Relaxed structures: Th3B2C3

A uniaxial stress strained Th3B2C3 along [001]. Positive strain is tensile. Indices refer to the conventional cell of the ordered crystal (P2/m). The atoms and the rest of the lattice relaxed, so that the only stress is the imposed one.

Th3B2C3 (P2/m), relaxed in r2SCAN:
{"group": "P2/m", "cell": {"a": 3.747, "b": 3.792, "c": 9.248, "beta": 99.73}, "sites": [["B", "2m", 0.1379, 0, 0.4397], ["C", "1e", 0.5, 0.5, 0], ["C", "2m", 0.1148, 0, 0.2757], ["Th", "1a", 0, 0, 0], ["Th", "2n", 0.3802, 0.5, 0.6981]]}

Th3B2C3 (P2/m), -2% uniaxial strain along [001], relaxed in r2SCAN:
{"group": "P2/m", "cell": {"a": 3.762, "b": 3.803, "c": 9.063, "beta": 99.45}, "sites": [["B", "2m", 0.1414, 0, 0.4407], ["C", "1e", 0.5, 0.5, 0], ["C", "2m", 0.1212, 0, 0.275], ["Th", "1a", 0, 0, 0], ["Th", "2n", 0.3792, 0.5, 0.6986]]}

Th3B2C3 (P2/m), -2% uniaxial strain along [001], relaxed in PBEsol:
{"group": "P2/m", "cell": {"a": 3.639, "b": 3.778, "c": 8.999, "beta": 99.73}, "sites": [["B", "2m", 0.1758, 0, 0.4461], ["C", "1e", 0.5, 0.5, 0], ["C", "2m", 0.1292, 0, 0.2758], ["Th", "1a", 0, 0, 0], ["Th", "2n", 0.3637, 0.5, 0.6958]]}

Th3B2C3 (P2/m), -1% uniaxial strain along [001], relaxed in r2SCAN:
{"group": "P2/m", "cell": {"a": 3.754, "b": 3.798, "c": 9.156, "beta": 99.6}, "sites": [["B", "2m", 0.1396, 0, 0.4402], ["C", "1e", 0.5, 0.5, 0], ["C", "2m", 0.1177, 0, 0.2753], ["Th", "1a", 0, 0, 0], ["Th", "2n", 0.3797, 0.5, 0.6984]]}

Th3B2C3 (P2/m), -1% uniaxial strain along [001], relaxed in PBEsol:
{"group": "P2/m", "cell": {"a": 3.636, "b": 3.77, "c": 9.09, "beta": 100.0}, "sites": [["B", "2m", 0.1742, 0, 0.4455], ["C", "1e", 0.5, 0.5, 0], ["C", "2m", 0.126, 0, 0.2761], ["Th", "1a", 0, 0, 0], ["Th", "2n", 0.3645, 0.5, 0.6955]]}

Th3B2C3 (P2/m), +1% uniaxial strain along [001], relaxed in r2SCAN:
{"group": "P2/m", "cell": {"a": 3.74, "b": 3.786, "c": 9.341, "beta": 99.84}, "sites": [["B", "2m", 0.1364, 0, 0.4394], ["C", "1e", 0.5, 0.5, 0], ["C", "2m", 0.1124, 0, 0.2763], ["Th", "1a", 0, 0, 0], ["Th", "2n", 0.3806, 0.5, 0.6977]]}

Th3B2C3 (P2/m), +1% uniaxial strain along [001], relaxed in PBEsol:
{"group": "P2/m", "cell": {"a": 3.621, "b": 3.759, "c": 9.274, "beta": 100.53}, "sites": [["B", "2m", 0.1754, 0, 0.4453], ["C", "1e", 0.5, 0.5, 0], ["C", "2m", 0.122, 0, 0.2771], ["Th", "1a", 0, 0, 0], ["Th", "2n", 0.3644, 0.5, 0.6946]]}

Th3B2C3 (P2/m), +2% uniaxial strain along [001], relaxed in r2SCAN:
{"group": "P2/m", "cell": {"a": 3.733, "b": 3.781, "c": 9.433, "beta": 99.94}, "sites": [["B", "2m", 0.1354, 0, 0.4391], ["C", "1e", 0.5, 0.5, 0], ["C", "2m", 0.1106, 0, 0.2769], ["Th", "1a", 0, 0, 0], ["Th", "2n", 0.381, 0.5, 0.6971]]}

Th3B2C3 (P2/m), +2% uniaxial strain along [001], relaxed in PBEsol:
{"group": "P2/m", "cell": {"a": 3.618, "b": 3.753, "c": 9.366, "beta": 100.74}, "sites": [["B", "2m", 0.1745, 0, 0.4451], ["C", "1e", 0.5, 0.5, 0], ["C", "2m", 0.1202, 0, 0.2777], ["Th", "1a", 0, 0, 0], ["Th", "2n", 0.3648, 0.5, 0.694]]}

Th3B2C3 (P2/m), +2% uniaxial strain along [001], other dimensions held, relaxed in r2SCAN:
{"group": "P2/m", "cell": {"a": 3.749, "b": 3.792, "c": 9.433, "beta": 99.93}, "sites": [["B", "2m", 0.1319, 0, 0.4385], ["C", "1e", 0.5, 0.5, 0], ["C", "2m", 0.1099, 0, 0.2767], ["Th", "1a", 0, 0, 0], ["Th", "2n", 0.3825, 0.5, 0.698]]}

Th3B2C3 (P2/m), +2% uniaxial strain along [001], other dimensions held, relaxed in PBEsol:
{"group": "P2/m", "cell": {"a": 3.632, "b": 3.764, "c": 9.366, "beta": 100.47}, "sites": [["B", "2m", 0.1684, 0, 0.444], ["C", "1e", 0.5, 0.5, 0], ["C", "2m", 0.1195, 0, 0.2773], ["Th", "1a", 0, 0, 0], ["Th", "2n", 0.3669, 0.5, 0.6945]]}
